Monoclinic Mg2Cd3Se2Te3 from first principles

The starting structure is that of CdTe (F-43m), with 2/5 of the Cd replaced by Mg and 2/5 of the Te replaced by Se in one ordered arrangement.

How was it computed?
We optimised the atoms and lattice with plane-wave HSE06 in our DFT code, keeping the symmetry. We then ran r2SCAN+SOC (our DFT code) on the result. For comparison we relaxed it with r2SCAN (our DFT code).

Computing times, on virtual CPUs of a shared AMD EPYC server
Method | k-points | One run
HSE06 (our DFT code) | 6×6×6 | 85 s on 12 CPUs
r2SCAN (our DFT code) | 6×6×6 | 2.6 min on 2 CPUs
r2SCAN+SOC (our DFT code) | 6×6×6 | 2.4 min on 6 CPUs
One run is the wall time to compute the 10-atom cell from scratch, at fixed geometry with those k-points, plus any analysis of its bands, orbitals and charges, which differs between methods.

Where are the atoms?
The crystal is monoclinic (Cm). Its primitive cell in POSCAR format:
Mg2Cd3Se2Te3
1.0
0 -4.4847 0
-7.4315 2.2424 0.0191
-2.0022 2.2424 -9.4953
Mg Se Cd Te
2 2 3 3
Direct
0.5919 0.7839 0.4
0.1857 0.5974 0.774
0.6012 0.5593 0.6431
0.0089 0.7494 0.2684
0.0026 0.9849 0.0202
0.8089 0.4196 0.1982
0.4088 0.2119 0.6058
0.7966 0.1457 0.4475
0.3962 0.9374 0.855
0.1992 0.3605 0.0378

What does the calculation predict?
Property | HSE06 | r2SCAN | r2SCAN+SOC
Band gap (eV) | 1.90 | 1.60 | 1.47
Formation energy (eV/atom) | −0.878 | −0.879 | n/a
Volume per atom (Å³) | 31.66 | 31.58 | n/a
Harmonic-mean electron mass (m_e) | n/a | 0.146 | 0.143
Harmonic-mean hole mass (m_e) | n/a | n/a | 0.31

In HSE06 the gap is nearly direct. Local-orbital PBEsol in the program GPAW disagrees on the band gap, giving 0.94 eV. PBEsol+D3(BJ) in the program GPAW disagrees on the band gap, giving 0.97 eV.

What is known of its stability?
At 0 K, PBEsol in our DFT code finds no imaginary vibration at the zone centre.